Relaxed structures: FeAl2O4

In FeAl2O4, every Fe atom was replaced by Mn or Co. Each began in the structure of FeAl2O4, and the atoms and the lattice relaxed within its symmetry.

MnAl2O4 (Fd-3m), spin-polarized, relaxed in PBE (VASP):
{"group": "Fd-3m", "origin": 2, "cell": {"a": 8.263}, "sites": [["Al", "16d", 0, 0, 0.5], ["Mn", "8a", 0.125, 0.125, 0.125], ["O", "32e", 0.016, 0.016, 0.734]]}
